Relaxed structures: La2Pt5Zn5

One point defect at a time was put into La2Pt5Zn5: Zn vacancy (next to 4 Pt and 4 Zn); La vacancy (next to 10 Pt and 8 Zn). The perfect cell has 24 atoms. Its lattice was held, and the atoms relaxed.

La2Pt5Zn5 (Pmmm), relaxed in r2SCAN+SOC:
{"group": "Pmmm", "cell": {"a": 4.259, "b": 5.363, "c": 9.523}, "sites": [["La", "1a", 0, 0, 0], ["La", "1g", 0, 0.5, 0.5], ["Pt", "1d", 0.5, 0, 0.5], ["Pt", "2q", 0, 0, 0.3184], ["Pt", "2r", 0, 0.5, 0.168], ["Zn", "1f", 0.5, 0.5, 0], ["Zn", "4v", 0.5, 0.2487, 0.2509]]}

A neutral Zn vacancy (next to 4 Pt and 4 Zn) in La2Pt5Zn5 (Pmmm), 24-atom cell, relaxed in r2SCAN:
{"group": "Fmmm", "cell": {"a": 8.537, "b": 10.723, "c": 19.051}, "sites": [["La", "8d", 0.25, 0, 0.25], ["La", "8e", 0.25, 0.25, 0], ["Pt", "8c", 0, 0.25, 0.25], ["Pt", "16j", 0.25, 0.25, 0.1588], ["Pt", "16n", 0.2463, 0, 0.0873], ["Zn", "4a", 0, 0, 0], ["Zn", "16m", 0, 0.1218, 0.3759], ["Zn", "16m", 0, 0.1295, 0.1238]]}

A neutral Zn vacancy (next to 4 Pt and 4 Zn) in La2Pt5Zn5 (Pmmm), 24-atom cell, relaxed in PBEsol:
{"group": "Fmmm", "cell": {"a": 8.508, "b": 10.635, "c": 18.826}, "sites": [["La", "8d", 0.25, 0, 0.25], ["La", "8e", 0.25, 0.25, 0], ["Pt", "8c", 0, 0.25, 0.25], ["Pt", "16j", 0.25, 0.25, 0.1596], ["Pt", "16n", 0.2471, 0, 0.0858], ["Zn", "4a", 0, 0, 0], ["Zn", "16m", 0, 0.1218, 0.3767], ["Zn", "16m", 0, 0.1286, 0.124]]}

A neutral Zn vacancy (next to 4 Pt and 4 Zn) in La2Pt5Zn5 (Pmmm), 24-atom cell, relaxed in r2SCAN+SOC:
{"group": "Fmmm", "cell": {"a": 8.518, "b": 10.725, "c": 19.046}, "sites": [["La", "8d", 0.25, 0, 0.25], ["La", "8e", 0.25, 0.25, 0], ["Pt", "8c", 0, 0.25, 0.25], ["Pt", "16j", 0.25, 0.25, 0.1591], ["Pt", "16n", 0.2464, 0, 0.0872], ["Zn", "4a", 0, 0, 0], ["Zn", "16m", 0, 0.1219, 0.3761], ["Zn", "16m", 0, 0.1294, 0.1238]]}

A neutral La vacancy (next to 10 Pt and 8 Zn) in La2Pt5Zn5 (Pmmm), 24-atom cell, relaxed in r2SCAN:
{"group": "Fmmm", "cell": {"a": 8.537, "b": 10.723, "c": 19.051}, "sites": [["La", "4a", 0, 0, 0], ["La", "8c", 0, 0.25, 0.25], ["Pt", "8e", 0.25, 0.25, 0], ["Pt", "8i", 0, 0, 0.1642], ["Pt", "8i", 0, 0, 0.3307], ["Pt", "16m", 0, 0.2465, 0.0893], ["Zn", "8d", 0.25, 0, 0.25], ["Zn", "32p", 0.2442, 0.1247, 0.3781]]}

A neutral La vacancy (next to 10 Pt and 8 Zn) in La2Pt5Zn5 (Pmmm), 24-atom cell, relaxed in PBEsol:
{"group": "Fmmm", "cell": {"a": 8.508, "b": 10.635, "c": 18.826}, "sites": [["La", "4a", 0, 0, 0], ["La", "8c", 0, 0.25, 0.25], ["Pt", "8e", 0.25, 0.25, 0], ["Pt", "8i", 0, 0, 0.1647], ["Pt", "8i", 0, 0, 0.3312], ["Pt", "16m", 0, 0.2476, 0.0885], ["Zn", "8d", 0.25, 0, 0.25], ["Zn", "32p", 0.2451, 0.1245, 0.3776]]}

A neutral La vacancy (next to 10 Pt and 8 Zn) in La2Pt5Zn5 (Pmmm), 24-atom cell, relaxed in r2SCAN+SOC:
{"group": "Fmmm", "cell": {"a": 8.518, "b": 10.725, "c": 19.046}, "sites": [["La", "4a", 0, 0, 0], ["La", "8c", 0, 0.25, 0.25], ["Pt", "8e", 0.25, 0.25, 0], ["Pt", "8i", 0, 0, 0.1643], ["Pt", "8i", 0, 0, 0.3309], ["Pt", "16m", 0, 0.2467, 0.0889], ["Zn", "8d", 0.25, 0, 0.25], ["Zn", "32p", 0.2443, 0.1245, 0.3781]]}
